Relaxed structures: Mg2NbIn

One point defect at a time was put into Mg2NbIn: In vacancy; Mg-on-In antisite. The perfect cell has 32 atoms. Its lattice was held, and the atoms relaxed.

Mg2NbIn (P4/mmm), relaxed in vdW-DF2 (VASP):
{"group": "P4/mmm", "cell": {"a": 4.328, "c": 4.426}, "sites": [["In", "1c", 0.5, 0.5, 0], ["Mg", "2e", 0, 0.5, 0.5], ["Nb", "1a", 0, 0, 0]]}

Mg2NbIn (P4/mmm), relaxed in r2SCAN+SOC (our DFT code):
{"group": "P4/mmm", "cell": {"a": 4.234, "c": 4.369}, "sites": [["In", "1c", 0.5, 0.5, 0], ["Mg", "2e", 0, 0.5, 0.5], ["Nb", "1a", 0, 0, 0]]}

A neutral In vacancy in Mg2NbIn (P4/mmm), 32-atom cell, relaxed in r2SCAN (our DFT code):
{"group": "I4/mmm", "cell": {"a": 11.979, "c": 8.737}, "sites": [["In", "2b", 0, 0, 0.5], ["In", "4c", 0, 0.5, 0], ["In", "8h", 0.2495, 0.2495, 0], ["Mg", "16k", 0.1254, 0.3746, 0.25], ["Mg", "16m", 0.1229, 0.1229, 0.2411], ["Nb", "8i", 0, 0.2583, 0], ["Nb", "8j", 0, 0.2473, 0.5]]}

A neutral In vacancy in Mg2NbIn (P4/mmm), 32-atom cell, relaxed in PBEsol (our DFT code):
{"group": "I4/mmm", "cell": {"a": 11.881, "c": 8.708}, "sites": [["In", "2b", 0, 0, 0.5], ["In", "4c", 0, 0.5, 0], ["In", "8h", 0.2499, 0.2499, 0], ["Mg", "16k", 0.1255, 0.3745, 0.25], ["Mg", "16m", 0.1227, 0.1227, 0.2401], ["Nb", "8i", 0, 0.2584, 0], ["Nb", "8j", 0, 0.2472, 0.5]]}

A neutral In vacancy in Mg2NbIn (P4/mmm), 32-atom cell, relaxed in vdW-DF2 (VASP):
{"group": "I4/mmm", "cell": {"a": 12.242, "c": 8.852}, "sites": [["In", "2b", 0, 0, 0.5], ["In", "4c", 0, 0.5, 0], ["In", "8h", 0.2497, 0.2497, 0.5], ["Mg", "16k", 0.1255, 0.3745, 0.25], ["Mg", "16m", 0.1221, 0.1221, 0.2381], ["Nb", "8i", 0, 0.2577, 0], ["Nb", "8j", 0, 0.2469, 0.5]]}

A neutral In vacancy in Mg2NbIn (P4/mmm), 32-atom cell, relaxed in r2SCAN+SOC (our DFT code):
{"group": "I4/mmm", "cell": {"a": 11.975, "c": 8.738}, "sites": [["In", "2b", 0, 0, 0.5], ["In", "4c", 0, 0.5, 0], ["In", "8h", 0.2495, 0.2495, 0], ["Mg", "16k", 0.1254, 0.3746, 0.25], ["Mg", "16m", 0.123, 0.123, 0.2412], ["Nb", "8i", 0, 0.2583, 0], ["Nb", "8j", 0, 0.2473, 0.5]]}

A neutral Mg-on-In antisite in Mg2NbIn (P4/mmm), 32-atom cell, relaxed in r2SCAN (our DFT code):
{"group": "I4/mmm", "cell": {"a": 11.979, "c": 8.737}, "sites": [["In", "2b", 0, 0, 0.5], ["In", "4c", 0, 0.5, 0], ["In", "8h", 0.2499, 0.2499, 0], ["Mg", "2a", 0, 0, 0], ["Mg", "16k", 0.125, 0.375, 0.25], ["Mg", "16m", 0.1247, 0.1247, 0.248], ["Nb", "8i", 0, 0.252, 0], ["Nb", "8j", 0, 0.2496, 0.5]]}

A neutral Mg-on-In antisite in Mg2NbIn (P4/mmm), 32-atom cell, relaxed in PBEsol (our DFT code):
{"group": "I4/mmm", "cell": {"a": 11.881, "c": 8.708}, "sites": [["In", "2b", 0, 0, 0.5], ["In", "4c", 0, 0.5, 0], ["In", "8h", 0.2499, 0.2499, 0], ["Mg", "2a", 0, 0, 0], ["Mg", "16k", 0.125, 0.375, 0.25], ["Mg", "16m", 0.1247, 0.1247, 0.2479], ["Nb", "8i", 0, 0.252, 0], ["Nb", "8j", 0, 0.2495, 0.5]]}

A neutral Mg-on-In antisite in Mg2NbIn (P4/mmm), 32-atom cell, relaxed in vdW-DF2 (VASP):
{"group": "I4/mmm", "cell": {"a": 12.242, "c": 8.852}, "sites": [["In", "2b", 0, 0, 0.5], ["In", "4c", 0, 0.5, 0], ["In", "8h", 0.2497, 0.2497, 0.5], ["Mg", "2a", 0, 0, 0], ["Mg", "16k", 0.1252, 0.3748, 0.25], ["Mg", "16m", 0.124, 0.124, 0.2464], ["Nb", "8i", 0, 0.2507, 0], ["Nb", "8j", 0, 0.2494, 0.5]]}

A neutral Mg-on-In antisite in Mg2NbIn (P4/mmm), 32-atom cell, relaxed in r2SCAN+SOC (our DFT code):
{"group": "I4/mmm", "cell": {"a": 11.975, "c": 8.738}, "sites": [["In", "2b", 0, 0, 0.5], ["In", "4c", 0, 0.5, 0], ["In", "8h", 0.2499, 0.2499, 0], ["Mg", "2a", 0, 0, 0], ["Mg", "16k", 0.125, 0.375, 0.25], ["Mg", "16m", 0.1247, 0.1247, 0.248], ["Nb", "8i", 0, 0.252, 0], ["Nb", "8j", 0, 0.2496, 0.5]]}
